Relaxed structures: LiMgPdSn

The Li and Pd atoms of LiMgPdSn were arranged in different patterns on the sites that they share. All patterns used one cell of 16 atoms with 8 of these sites, and the atoms and the lattice relaxed.

LiMgPdSn (P-42m), relaxed in PBEsol (GPAW):
{"group": "P-42m", "cell": {"a": 6.502, "c": 6.358}, "sites": [["Li", "1a", 0, 0, 0], ["Li", "1b", 0.5, 0.5, 0.5], ["Li", "2e", 0, 0.5, 0], ["Mg", "4n", 0.2516, 0.2516, 0.2608], ["Pd", "1c", 0, 0, 0.5], ["Pd", "1d", 0.5, 0.5, 0], ["Pd", "2f", 0, 0.5, 0.5], ["Sn", "4n", 0.2502, 0.2502, 0.7518]]}

LiMgPdSn (P4222), relaxed in PBEsol (GPAW):
{"group": "P4_222", "cell": {"a": 6.499, "c": 6.426}, "sites": [["Li", "2a", 0, 0, 0], ["Li", "2d", 0, 0.5, 0.5], ["Mg", "4o", 0.2615, 0.2615, 0.75], ["Pd", "2b", 0.5, 0.5, 0], ["Pd", "2c", 0, 0.5, 0], ["Sn", "4n", 0.2495, 0.2495, 0.25]]}

LiMgPdSn (P4/nmm), relaxed in r2SCAN (VASP):
{"group": "P4/nmm", "origin": 2, "cell": {"a": 4.677, "c": 6.278}, "sites": [["Li", "2a", 0.25, 0.75, 0], ["Mg", "2c", 0.25, 0.25, 0.7273], ["Pd", "2b", 0.25, 0.75, 0.5], ["Sn", "2c", 0.25, 0.25, 0.2434]]}

LiMgPdSn (P4/nmm), relaxed in PBEsol (GPAW):
{"group": "P4/nmm", "origin": 2, "cell": {"a": 4.66, "c": 6.26}, "sites": [["Li", "2a", 0.25, 0.75, 0], ["Mg", "2c", 0.25, 0.25, 0.73], ["Pd", "2b", 0.25, 0.75, 0.5], ["Sn", "2c", 0.25, 0.25, 0.2466]]}
